Crystal record: SnGe2S5Te (P1)

This crystal was modelled from Hf3S5Te (R3; itself made from HfS2 by substitution) by replacing 33.3% of the Hf by Sn in an ordered pattern, then replacing Hf by Ge.

Our DFT code relaxed the cell in r2SCAN+D3(BJ), with our DFT code's soft PAW datasets, plane waves to 500 eV, Gaussian smearing of 0.1 eV. That geometry also served for the hybrid HSE06+D3(BJ) (VASP). A copy was also relaxed with rVV10 (our DFT code).

Computing times, on virtual CPUs of a shared AMD EPYC server
Method | k-points | One run
r2SCAN+D3(BJ) (our DFT code) | 6×6×6 | 3.8 min on 1 CPU
rVV10 (our DFT code) | 6×6×6 | 2.5 min on 1 CPU
r2SCAN+SOC (our DFT code) | 6×6×6 | 5 min on 4 CPUs
HISS+SOC (our DFT code) | 3×3×4 | 4.7 min on 4 CPUs
HSE06+D3(BJ) (VASP) | 3×3×4 | not given
One run is the wall time to compute the 9-atom cell from scratch, at fixed geometry with those k-points, plus any analysis of its bands, orbitals and charges, which differs between methods.

Spin-orbit coupling is left out of the properties listed below, though the crystal holds Te. The formation energy's elemental references include the S8 molecule.

The crystal is triclinic (P1). Its primitive cell in fractional coordinates:
a, b, c = 7.018, 7.126, 7.076 Å; α, β, γ = 51.79°, 51.96°, 51.99°
S 0.2414 0.2775 0.2596
S 0.7474 0.4241 0.0638
S 0.3927 0.0768 0.7654
S 0.5916 0.5815 0.6075
S 0.1019 0.7241 0.4088
Te 0.9158 0.9112 0.8901
Sn 0.6623 0.0038 0.3456
Ge 0.3452 0.6551 0.0025
Ge 0.0016 0.3459 0.6566

Property | Method and value
Band gap (eV) | r2SCAN+D3(BJ) gives 0.58, HSE06+D3(BJ) gives 0.99, rVV10 gives 0.00
Formation energy (eV/atom) | r2SCAN+D3(BJ) gives −0.321, rVV10 gives −0.259
Volume per atom (Å³) | r2SCAN+D3(BJ) gives 22.51, rVV10 gives 23.04
Bulk modulus (GPa) | rVV10 gives 37

In r2SCAN+D3(BJ) the valence edge is mainly S p and Te p; the conduction edge is mainly S p and Ge s.

At 0 K, r2SCAN+D3(BJ) finds no imaginary vibration at the zone centre.